Relaxed structures: CaZr4Zn5

Films of CaZr4Zn5 with (110) faces were cut to different thicknesses. Each has the bulk's composition, and bare surfaces. The in-plane lattice was held at the bulk's, and all atoms relaxed.

CaZr4Zn5 (P4/mmm), relaxed in PBEsol:
{"group": "P4/mmm", "cell": {"a": 3.355, "c": 16.646}, "sites": [["Ca", "1a", 0, 0, 0], ["Zn", "1d", 0.5, 0.5, 0.5], ["Zn", "2h", 0.5, 0.5, 0.1199], ["Zn", "2h", 0.5, 0.5, 0.3078], ["Zr", "2g", 0, 0, 0.2095], ["Zr", "2g", 0, 0, 0.4037]]}

The (110) surface of CaZr4Zn5 (P4/mmm), 4.7 Å film, relaxed in r2SCAN:
20
Lattice="16.8529 0 0 0 4.7838 0 0 0 15.3707" pbc="T T F"
Ca 0 2.392 6.218
Zn 5.383 0 6.272
Zn 11.47 0 6.272
Zr 6.813 2.392 6.445
Zr 10.04 2.392 6.445
Zn 8.426 0 6.591
Zr 3.917 2.392 6.602
Zr 12.936 2.392 6.602
Zn 2.086 0 6.78
Zn 14.767 0 6.78
Zn 2.086 2.392 8.591
Zn 14.767 2.392 8.591
Zr 3.917 0 8.769
Zr 12.936 0 8.769
Zn 8.426 2.392 8.779
Zr 6.813 0 8.926
Zr 10.04 0 8.926
Zn 5.383 2.392 9.099
Zn 11.47 2.392 9.099
Ca 0 0 9.152

The (110) surface of CaZr4Zn5 (P4/mmm), 4.7 Å film, relaxed in PBEsol:
20
Lattice="16.6464 0 0 0 4.7453 0 0 0 15.3707" pbc="T T F"
Zn 5.377 0 6.141
Zn 11.27 0 6.141
Ca 0 2.373 6.255
Zn 8.323 0 6.451
Zr 6.746 2.373 6.565
Zr 9.901 2.373 6.565
Zr 3.978 2.373 6.679
Zr 12.669 2.373 6.679
Zn 2.048 0 6.82
Zn 14.598 0 6.82
Zn 2.048 2.373 8.55
Zn 14.598 2.373 8.55
Zr 3.978 0 8.692
Zr 12.669 0 8.692
Zr 6.746 0 8.806
Zr 9.901 0 8.806
Zn 8.323 2.373 8.92
Ca 0 0 9.116
Zn 5.377 2.373 9.23
Zn 11.27 2.373 9.23

The (110) surface of CaZr4Zn5 (P4/mmm), 7.1 Å film, relaxed in r2SCAN:
30
Lattice="16.8529 0 0 0 4.7838 0 0 0 17.7414" pbc="T T F"
Ca 0 2.392 6.074
Zn 5.255 0 6.372
Zn 8.426 0 6.422
Zn 11.598 0 6.372
Zn 2.165 0 6.512
Zn 14.688 0 6.512
Zr 6.859 2.392 6.454
Zr 9.994 2.392 6.454
Zr 3.701 2.392 6.736
Zr 13.152 2.392 6.736
Ca 0 0 8.871
Zr 3.617 0 8.871
Zr 6.843 0 8.871
Zr 10.01 0 8.871
Zr 13.236 0 8.871
Zn 1.836 2.392 8.871
Zn 5.413 2.392 8.871
Zn 8.426 2.392 8.871
Zn 11.439 2.392 8.871
Zn 15.017 2.392 8.871
Zr 3.701 2.392 11.005
Zr 13.152 2.392 11.005
Zn 2.165 0 11.23
Zn 14.688 0 11.23
Zn 8.426 0 11.319
Zr 6.859 2.392 11.288
Zr 9.994 2.392 11.288
Zn 5.255 0 11.37
Zn 11.598 0 11.37
Ca 0 2.392 11.667

The (110) surface of CaZr4Zn5 (P4/mmm), 7.1 Å film, relaxed in PBEsol:
30
Lattice="16.6464 0 0 0 4.7453 0 0 0 17.7414" pbc="T T F"
Ca 0 2.373 6.123
Zn 5.204 0 6.38
Zn 8.323 0 6.408
Zn 11.442 0 6.38
Zn 2.126 0 6.54
Zn 14.521 0 6.54
Zr 6.789 2.373 6.481
Zr 9.857 2.373 6.481
Zr 3.672 2.373 6.778
Zr 12.975 2.373 6.778
Ca 0 0 8.871
Zr 3.589 0 8.871
Zr 6.772 0 8.871
Zr 9.875 0 8.871
Zr 13.058 0 8.871
Zn 1.799 2.373 8.871
Zn 5.373 2.373 8.871
Zn 8.323 2.373 8.871
Zn 11.273 2.373 8.871
Zn 14.848 2.373 8.871
Zr 3.672 2.373 10.963
Zr 12.975 2.373 10.963
Zn 2.126 0 11.202
Zn 14.521 0 11.202
Zn 8.323 0 11.334
Zr 6.789 2.373 11.26
Zr 9.857 2.373 11.26
Zn 5.204 0 11.362
Zn 11.442 0 11.362
Ca 0 2.373 11.618

The (110) surface of CaZr4Zn5 (P4/mmm), 9.5 Å film, relaxed in r2SCAN:
40
Lattice="16.8529 0 0 0 4.7838 0 0 0 20.1122" pbc="T T F"
Ca 0 2.392 5.973
Zn 8.426 0 6.192
Zn 5.198 0 6.365
Zn 11.655 0 6.365
Zn 2.241 0 6.528
Zn 14.612 0 6.528
Zr 6.904 2.392 6.466
Zr 9.949 2.392 6.466
Zr 3.763 2.392 6.822
Zr 13.089 2.392 6.822
Ca 0 0 8.713
Zr 6.852 0 8.691
Zr 10.001 0 8.691
Zn 1.86 2.392 8.789
Zn 14.993 2.392 8.789
Zr 3.576 0 9.002
Zr 13.277 0 9.002
Zn 5.43 2.392 8.99
Zn 8.426 2.392 8.998
Zn 11.423 2.392 8.99
Zn 5.43 0 11.122
Zn 8.426 0 11.114
Zn 11.423 0 11.122
Zr 3.576 2.392 11.11
Zr 13.277 2.392 11.11
Zn 1.86 0 11.323
Zn 14.993 0 11.323
Ca 0 2.392 11.399
Zr 6.852 2.392 11.421
Zr 10.001 2.392 11.421
Zr 3.763 0 13.29
Zr 13.089 0 13.29
Zr 6.904 0 13.646
Zr 9.949 0 13.646
Zn 2.241 2.392 13.584
Zn 14.612 2.392 13.584
Zn 5.198 2.392 13.747
Zn 11.655 2.392 13.747
Zn 8.426 2.392 13.92
Ca 0 0 14.139

The (110) surface of CaZr4Zn5 (P4/mmm), 9.5 Å film, relaxed in PBEsol:
40
Lattice="16.6464 0 0 0 4.7453 0 0 0 20.1122" pbc="T T F"
Ca 0 2.373 6.05
Zn 8.323 0 6.101
Zn 5.147 0 6.35
Zn 11.499 0 6.35
Zr 6.87 2.373 6.534
Zr 9.777 2.373 6.534
Zn 2.214 0 6.562
Zn 14.432 0 6.562
Zr 3.753 2.373 6.893
Zr 12.894 2.373 6.893
Ca 0 0 8.721
Zr 6.786 0 8.655
Zr 9.86 0 8.655
Zn 1.825 2.373 8.824
Zn 14.821 2.373 8.824
Zr 3.568 0 9.009
Zr 13.078 0 9.009
Zn 5.411 2.373 9.029
Zn 11.236 2.373 9.029
Zn 8.323 2.373 9.057
Zn 5.411 0 11.083
Zn 8.323 0 11.055
Zn 11.236 0 11.083
Zr 3.568 2.373 11.104
Zr 13.078 2.373 11.104
Zn 1.825 0 11.288
Zn 14.821 0 11.288
Ca 0 2.373 11.391
Zr 6.786 2.373 11.457
Zr 9.86 2.373 11.457
Zr 3.753 0 13.219
Zr 12.894 0 13.219
Zr 6.87 0 13.579
Zr 9.777 0 13.579
Zn 2.214 2.373 13.551
Zn 14.432 2.373 13.551
Zn 5.147 2.373 13.762
Zn 11.499 2.373 13.762
Zn 8.323 2.373 14.012
Ca 0 0 14.063
